Relaxed structures: CuBiSCl2

The amount of Br in CuBiSCl2 was varied, by putting it in place of one S atom in cells of 30 and 20 atoms. In each cell the atoms and the lattice relaxed.

Br substituting for S in CuBiSCl2 (Cmcm), 16.7% Br, relaxed in PBE+D3(BJ) (VASP):
{"group": "Amm2", "cell": {"a": 8.498, "b": 12.604, "c": 12.292}, "sites": [["Bi", "2a", 0, 0, 0.0355], ["Bi", "2b", 0.5, 0, 0.6196], ["Bi", "4d", 0, 0.1734, 0.5417], ["Bi", "4e", 0.5, 0.1809, 0.1244], ["Br", "2b", 0.5, 0, 0.2893], ["Cl", "4c", 0.1889, 0, 0.6864], ["Cl", "4c", 0.3152, 0, 0.9812], ["Cl", "8f", 0.1916, 0.1586, 0.1948], ["Cl", "8f", 0.3142, 0.1781, 0.4891], ["Cu", "4c", 0.1854, 0, 0.2924], ["Cu", "8f", 0.249, 0.1457, 0.8314], ["S", "2a", 0, 0, 0.416], ["S", "4d", 0, 0.1643, 0.8963], ["S", "4e", 0.5, 0.1602, 0.7669]]}

Br substituting for S in CuBiSCl2 (Cmcm), 25% Br, relaxed in PBE+D3(BJ) (VASP):
20
Lattice="-2.1357 6.0711 0 8.5376 0.0008 0 -4.2688 -0.0004 -8.651" pbc="T T T"
Cl -4.381 4.421 -8.156
Cl 0.028 4.38 -8.165
Cu 2.094 5.289 -7.721
S -0.036 0.853 -6.728
Bi -2.157 2.465 -6.518
Bi 2.112 2.466 -6.459
S 4.233 0.853 -6.249
Cu -2.175 5.288 -5.256
Cl -0.112 4.422 -4.82
Cl 4.297 4.38 -4.811
Cu 4.602 0.228 -4.123
Cl -2.093 1.854 -3.796
Cl 2.011 1.978 -3.739
Bi 4.123 3.505 -2.163
Bi 0.044 3.553 -2.163
S 2.144 5.315 -2.163
Br -2.192 5.403 -2.163
Cl 2.011 1.978 -0.587
Cl 6.445 1.855 -0.53
Cu 4.602 0.228 -0.202
